Relaxed structures: Ti2SiGe3

In Ti2SiGe3, every Ti atom was replaced by Mo, Ta or W. Each began in the structure of Ti2SiGe3, and the atoms and the lattice relaxed within its symmetry.

Mo2SiGe3 (C2), relaxed in PBEsol:
{"group": "C2", "cell": {"a": 4.725, "b": 8.282, "c": 5.026, "beta": 118.02}, "sites": [["Ge", "2a", 0, 0.8351, 0], ["Ge", "2b", 0, 0.5871, 0.5], ["Ge", "2b", 0, 0.9155, 0.5], ["Mo", "2a", 0, 0.4996, 0], ["Mo", "2b", 0, 0.2475, 0.5], ["Si", "2a", 0, 0.1652, 0]]}

W2SiGe3 (C2), unstable to distortion according to a learned potential, relaxed in PBEsol:
{"group": "C2", "cell": {"a": 4.712, "b": 8.16, "c": 5.114, "beta": 117.41}, "sites": [["Ge", "2a", 0, 0.1637, 0], ["Ge", "2b", 0, 0.5859, 0.5], ["Ge", "2b", 0, 0.9141, 0.5], ["Si", "2a", 0, 0.8341, 0], ["W", "2a", 0, 0.4995, 0], ["W", "2b", 0, 0.2527, 0.5]]}

W2SiGe3 (C2), held on the lattice of Ti2SiGe3, relaxed in r2SCAN:
{"group": "C2", "cell": {"a": 4.97, "b": 8.52, "c": 5.004, "beta": 119.64}, "sites": [["Ge", "2a", 0, 0.1617, 0], ["Ge", "2b", 0, 0.5857, 0.5], ["Ge", "2b", 0, 0.9114, 0.5], ["Si", "2a", 0, 0.8349, 0], ["W", "2a", 0, 0.5019, 0], ["W", "2b", 0, 0.2544, 0.5]]}

W2SiGe3 (C2), held on the lattice of Ti2SiGe3, relaxed in PBEsol:
{"group": "C2", "cell": {"a": 4.936, "b": 8.437, "c": 4.987, "beta": 119.57}, "sites": [["Ge", "2a", 0, 0.1624, 0], ["Ge", "2b", 0, 0.5855, 0.5], ["Ge", "2b", 0, 0.9123, 0.5], ["Si", "2a", 0, 0.8347, 0], ["W", "2a", 0, 0.5013, 0], ["W", "2b", 0, 0.2538, 0.5]]}
